Cubic LiInIr4O8 from first principles

This crystal was derived from CuInIr4O8 (F-43m; itself made from MnRh2O4 by substitution) by replacing Cu by Li.

How was it computed?
We optimised the atoms and lattice with plane-wave PBE in Quantum ESPRESSO, keeping the symmetry. For comparison we relaxed it with the machine-learned potential SevenNet-0.

Computing times, on virtual CPUs of a shared server
Method | k-points | One run
PBE (Quantum ESPRESSO) | 6×6×6 | 1.9 min on 6 CPUs
r2SCAN (VASP) | 6×6×6 | not given
SevenNet-0 | n/a | under 1 s on 1 CPU
One run is the wall time to compute the 14-atom cell from scratch, at fixed geometry with those k-points, plus any analysis of its bands, orbitals and charges, which differs between methods.

The density of states is a broadened average over interpolated bands, and can be 20% or more from the value at the Fermi level itself. The orbitals' densities at the program's own Fermi level add up to more than the PBE density of states. Two such values in three are over 10% too low, and some by half. A review of the runs doubts the density of states, as the average over energy may be centred away from the program's own Fermi level.

Where are the atoms?
The crystal is cubic (F-43m). Its primitive cell in extended XYZ format, in Å:
14
Lattice="-3.1403 4.4411 3.1403 0 0 6.2806 3.1403 4.4411 3.1403" pbc="T T T"
O 1.373 3.47 6.281
O 0 5.412 4.907
O 0 5.412 7.654
O 0 1.268 1.793
O -1.348 3.173 3.14
O -1.373 3.47 6.281
O 0 1.268 4.488
O 1.348 3.173 3.14
Li 0 6.662 9.421
In 0 0 0
Ir 0 3.348 4.735
Ir 0 3.348 7.826
Ir -1.546 5.534 6.281
Ir 1.546 5.534 6.281

What does the calculation predict?
Formation energy (eV/atom): PBE gives −0.745, SevenNet-0 gives −0.777
Volume per atom (Å³): PBE gives 12.51, SevenNet-0 gives 12.50
Density of states within 0.4 eV of E_F (states/eV per atom): PBE gives 0.30

It has no band gap in PBE, and the states at the Fermi level are mainly Ir d and O p.

What is known of its stability?
At 0 K, SevenNet-0 finds almost no stiffness against one strain.